Relaxed structures: Hg3ZnS2Se2

One point defect at a time was put into Hg3ZnS2Se2: Zn vacancy; Se vacancy. The perfect cell has 32 atoms. Its lattice was held, and the atoms relaxed.

Hg3ZnS2Se2 (Pmm2), relaxed in r2SCAN:
{"group": "Pmm2", "cell": {"a": 4.143, "b": 8.404, "c": 5.95}, "sites": [["Hg", "1a", 0, 0, 0.7571], ["Hg", "2h", 0.5, 0.261, 0.2357], ["S", "1c", 0.5, 0, 0.0128], ["S", "1d", 0.5, 0.5, 0.9643], ["Se", "2g", 0, 0.2657, 0.5164], ["Zn", "1b", 0, 0.5, 0.7616]]}

Hg3ZnS2Se2 (Pmm2), relaxed in PBEsol:
{"group": "Pmm2", "cell": {"a": 4.116, "b": 8.334, "c": 5.902}, "sites": [["Hg", "1a", 0, 0, 0.7586], ["Hg", "2h", 0.5, 0.2608, 0.2355], ["S", "1c", 0.5, 0, 0.0122], ["S", "1d", 0.5, 0.5, 0.9651], ["Se", "2g", 0, 0.265, 0.5156], ["Zn", "1b", 0, 0.5, 0.7619]]}

A neutral Zn vacancy in Hg3ZnS2Se2 (Pmm2), 32-atom cell, relaxed in r2SCAN:
{"group": "Fmm2", "cell": {"a": 16.572, "b": 16.809, "c": 11.9}, "sites": [["Hg", "8b", 0.25, 0.25, 0.3694], ["Hg", "8c", 0, 0.2464, 0.3836], ["Hg", "16e", 0.1171, 0.1221, 0.6245], ["Hg", "16e", 0.1276, 0.1161, 0.1401], ["S", "8d", 0.1206, 0, 0.7635], ["S", "8d", 0.1347, 0, 0.2705], ["S", "16e", 0.1231, 0.2487, 0.7444], ["Se", "8c", 0, 0.1063, 0.4793], ["Se", "8c", 0, 0.1173, 0.9979], ["Se", "16e", 0.2497, 0.1175, 0.9919], ["Zn", "4a", 0, 0, 0.8703], ["Zn", "8d", 0.2431, 0, 0.8642]]}

A neutral Zn vacancy in Hg3ZnS2Se2 (Pmm2), 32-atom cell, relaxed in PBEsol:
{"group": "Fmm2", "cell": {"a": 16.462, "b": 16.668, "c": 11.804}, "sites": [["Hg", "8b", 0.25, 0.25, 0.369], ["Hg", "8c", 0, 0.245, 0.3819], ["Hg", "16e", 0.1166, 0.1221, 0.6251], ["Hg", "16e", 0.1276, 0.116, 0.1394], ["S", "8d", 0.1208, 0, 0.7634], ["S", "8d", 0.1331, 0, 0.2716], ["S", "16e", 0.1232, 0.2489, 0.7446], ["Se", "8c", 0, 0.1042, 0.4786], ["Se", "8c", 0, 0.1184, 0.9979], ["Se", "16e", 0.2499, 0.1177, 0.4927], ["Zn", "4a", 0, 0, 0.871], ["Zn", "8d", 0.2437, 0, 0.864]]}

A neutral Se vacancy in Hg3ZnS2Se2 (Pmm2), 32-atom cell, relaxed in r2SCAN:
31
Lattice="-8.2862 0 -5.9502 8.2862 0 -5.9502 0 -8.4044 -5.9502" pbc="T T T"
Hg 0 -8.276 -16.363
Se 0 -6.105 -14.826
Hg -2.224 -6.002 -13.215
Hg 2.224 -6.002 -13.215
S -2.147 -8.374 -11.977
S 2.147 -8.374 -11.977
S -2.067 -4.088 -11.605
S 2.067 -4.088 -11.605
Hg 0 -7.911 -10.821
Zn -4.122 -4.183 -10.406
Zn 0 -4.19 -10.406
Zn 4.122 -4.183 -10.406
Se -4.158 -6.249 -9.056
Se 4.158 -6.249 -9.056
Se 0 -2.175 -8.971
Se 0 -6.153 -8.905
Se -4.423 -2.294 -8.836
Se 4.423 -2.294 -8.836
Hg -6.942 -2.188 -7.746
Hg 6.942 -2.188 -7.746
Hg -2.125 -2.171 -7.378
Hg 2.125 -2.171 -7.378
Hg -2.186 -6.344 -7.307
Hg 2.186 -6.344 -7.307
S -6.243 -0.088 -5.999
S 6.243 -0.088 -5.999
S -2.076 -4.211 -5.74
S 2.076 -4.211 -5.74
Zn 0 -4.599 -4.789
Hg -4.245 -0.224 -4.465
Hg 4.245 -0.224 -4.465

A neutral Se vacancy in Hg3ZnS2Se2 (Pmm2), 32-atom cell, relaxed in PBEsol:
31
Lattice="-8.2311 0 -5.902 8.2311 0 -5.902 0 -8.3338 -5.902" pbc="T T T"
Hg 0 -8.239 -16.251
Se 0 -6.079 -14.719
Hg -2.18 -5.999 -13.114
Hg 2.18 -5.999 -13.114
S -2.13 -8.315 -11.885
S 2.13 -8.315 -11.885
S -2.052 -4.064 -11.532
S 2.052 -4.064 -11.532
Hg 0 -7.851 -10.734
Zn 0 -4.153 -10.333
Zn -4.093 -4.136 -10.333
Zn 4.093 -4.136 -10.333
Se -4.121 -6.179 -8.969
Se 4.121 -6.179 -8.969
Se 0 -2.161 -8.892
Se 0 -6.103 -8.834
Se -4.406 -2.258 -8.776
Se 4.406 -2.258 -8.776
Hg -6.885 -2.184 -7.608
Hg 6.885 -2.184 -7.608
Hg -2.141 -2.161 -7.345
Hg 2.141 -2.161 -7.345
Hg -2.151 -6.279 -7.236
Hg 2.151 -6.279 -7.236
S -6.19 -0.09 -5.95
S 6.19 -0.09 -5.95
S -2.067 -4.169 -5.704
S 2.067 -4.169 -5.704
Zn 0 -4.545 -4.745
Hg -4.196 -0.171 -4.421
Hg 4.196 -0.171 -4.421
